Na2InBi (Cmcm)

Na2InBi was derived from Na2AuBi (Cmcm) by replacing Au by In.

How was it computed?
PBEsol: plane-wave DFT, gave the structure
HSE06: hybrid DFT, relaxed for itself
SevenNet-0: machine-learned potential, relaxed for itself
r2SCAN: meta-GGA DFT, relaxed for itself

Computing times, on virtual CPUs of a shared Intel Xeon server
Method | k-points | One run
PBEsol | 7×7×7 | 2.6 min on 1 CPU
r2SCAN | 7×7×7 | 2.9 min on 1 CPU
HSE06 | 7×7×7 | 2.1 min on 12 CPUs
HISS | 7×7×7 | 2.6 min on 12 CPUs
SevenNet-0 | n/a | under 1 s on 1 CPU
One run is the wall time to compute the 8-atom cell from scratch, at fixed geometry with those k-points, plus any analysis of its bands, orbitals and charges, which differs between methods.

PBEsol: This metal's phonons change too much with the k-mesh or smearing to give. HSE06 tends to make a metal's bands too wide and its moments too large, so a GGA is often nearer to measurement. The density of states is a broadened average over interpolated bands, and can be 20% or more from the value at the Fermi level itself.

Where are the atoms?
The crystal is orthorhombic (Cmcm). Its primitive cell in extended XYZ format, in Å:
8
Lattice="4.6843 -4.1874 0 4.6843 4.1874 0 0 0 5.8502" pbc="T T T"
Na 6.422 -1.398 1.463
Na 2.946 1.398 4.388
Na 6.422 1.398 4.388
Na 2.946 -1.398 1.463
In 0 0 0
In 0 0 2.925
Bi 4.684 1.333 1.463
Bi 4.684 -1.333 4.388

What does the calculation predict?
Property | Method and value
Formation energy (eV/atom) | PBEsol gives −0.195, HSE06 gives −0.221, SevenNet-0 gives −0.259, r2SCAN gives −0.275
Volume per atom (Å³) | PBEsol gives 28.69, HSE06 gives 29.55, SevenNet-0 gives 30.42, r2SCAN gives 29.27
Bulk modulus (GPa) | SevenNet-0 gives 17
Density of states at E_F (states/eV per atom) | PBEsol gives 0.47, HSE06 gives 0.41, r2SCAN gives 0.45
Highest phonon at Γ (cm⁻¹) | SevenNet-0 gives 125, r2SCAN gives 172

It has no band gap in PBEsol, and the states at the Fermi level are mainly Bi p and In p. It has none in HSE06 or HISS either. With 9×9×9 k-points in place of 7×7×7, PBEsol gives a density of states at E_F of 0.51 states/eV per atom.

What is known of its stability?
At 0 K, r2SCAN finds it unstable, with imaginary vibration at the zone centre (down to 32i cm⁻¹).